Relaxed structures: PdAu7

A uniaxial stress strained PdAu7 along [100]. Positive strain is tensile. Indices refer to the conventional cell of the ordered crystal (Cmmm). On the cubic axes of the simpler crystal in which Pd and Au aren't told apart, [100] is of the type <110>. The atoms and the rest of the lattice relaxed, so that the only stress is the imposed one.

PdAu7 (Cmmm), -1% uniaxial strain along [100], relaxed in PBEsol (GPAW):
{"group": "Cmmm", "cell": {"a": 5.722, "b": 16.254, "c": 2.907}, "sites": [["Au", "2d", 0, 0, 0.5], ["Au", "4j", 0, 0.2489, 0.5], ["Au", "8p", 0.2464, 0.3772, 0], ["Pd", "2c", 0, 0.5, 0.5]]}

PdAu7 (Cmmm), -2% uniaxial strain along [100], relaxed in PBEsol (GPAW):
{"group": "Cmmm", "cell": {"a": 5.665, "b": 16.353, "c": 2.915}, "sites": [["Au", "2d", 0, 0, 0.5], ["Au", "4j", 0, 0.2491, 0.5], ["Au", "8p", 0.2468, 0.3773, 0], ["Pd", "2c", 0, 0.5, 0.5]]}

PdAu7 (Cmmm), -3% uniaxial strain along [100], relaxed in PBEsol (GPAW):
{"group": "Cmmm", "cell": {"a": 5.607, "b": 16.453, "c": 2.919}, "sites": [["Au", "2d", 0, 0, 0.5], ["Au", "4j", 0, 0.2492, 0.5], ["Au", "8p", 0.2471, 0.3773, 0], ["Pd", "2c", 0, 0.5, 0.5]]}

PdAu7 (Cmmm), -3% uniaxial strain along [100], other dimensions held, relaxed in PBEsol (GPAW):
{"group": "Cmmm", "cell": {"a": 5.607, "b": 16.15, "c": 2.9}, "sites": [["Au", "2d", 0, 0, 0.5], ["Au", "4j", 0, 0.2491, 0.5], ["Au", "8p", 0.247, 0.3772, 0], ["Pd", "2c", 0, 0.5, 0.5]]}
